Crystal record: Ta2NbWC4 (P4mm)

The starting structure is that of TaC (Fm-3m), with 1/4 of the Ta replaced by W and 1/4 of the Ta replaced by Nb in one ordered arrangement.

Method
Our DFT code relaxed the cell in r2SCAN, with our DFT code's soft PAW datasets, plane waves to 500 eV, Gaussian smearing of 0.1 eV. A copy was also relaxed with PBEsol (our DFT code) and the machine-learned potential PET-OMAD-S.

Computing times, on virtual CPUs of a shared AMD EPYC server
Method | k-points | One run
r2SCAN (our DFT code) | 12×12×5 | 55 s on 1 CPU
r2SCAN (VASP) | 12×12×5 | not given
PBEsol (our DFT code) | 12×12×5 | 38 s on 1 CPU
r2SCAN+SOC (our DFT code) | 12×12×5 | 1.9 min on 1 CPU
v2-sregTM (VASP) | 12×12×5 | not given
HSE06 (our DFT code) | 11×11×5 | 63 s on 6 CPUs
HSEsol (our DFT code) | 11×11×5 | 90 s on 6 CPUs
PET-OMAD-S | n/a | under 1 s on 1 CPU
PBEsol+DMFT (w2dynamics) | 12×12×4 | not given
One run is the wall time to compute the 8-atom cell from scratch, at fixed geometry with those k-points, plus any analysis of its bands, orbitals and charges, which differs between methods. DMFT's k-points and times are for primitive cells, which can have fewer atoms, and one run covers its bands and all the iterations of its loop.

The formation energy's elemental references include diamond-cubic C. The density of states is a broadened average over interpolated bands, and can be 20% or more from the value at the Fermi level itself.

Structure
The crystal is tetragonal (P4mm). Its primitive cell in extended XYZ format, in Å:
8
Lattice="3.1435 0 0 0 3.1435 0 0 0 8.8648" pbc="T T T"
C 0 0 2.205
C 1.572 1.572 4.443
C 0 0 6.659
C 1.572 1.572 8.855
Nb 1.572 1.572 2.188
Ta 0 0 4.418
Ta 1.572 1.572 6.671
W 0 0 0.02

Properties
Property | r2SCAN | PBEsol | PET-OMAD-S
Formation energy (eV/atom) | −0.486 | −0.457 | −0.446
Volume per atom (Å³) | 10.95 | 10.77 | 10.79
Bulk modulus (GPa) | n/a | 349 | 310
Density of states at E_F (states/eV per atom) | 0.35 | 0.35 | n/a
Shear modulus (GPa) | n/a | 216 | 140
Debye temperature from elasticity (K) | n/a | 604 | 490
Highest phonon at Γ (cm⁻¹) | n/a | 692 | 668

It has no band gap in r2SCAN, and the states at the Fermi level are mainly W d and Ta d. It has none in HSE06 or HSEsol either. Dynamical mean-field theory (PBEsol+DMFT in w2dynamics; U = 3 eV and J = 0.48 eV on Nb d) describes the paramagnet at 600 K. Such results depend on U and J. The paramagnet is a Fermi liquid. It has a mass enhancement of 1.0 and no large unscreened d moment.

Stability
At 0 K, PBEsol finds no imaginary vibration at the zone centre, though PET-OMAD-S finds it unstable, with imaginary vibration in a supercell of 32 atoms (down to 132i cm⁻¹).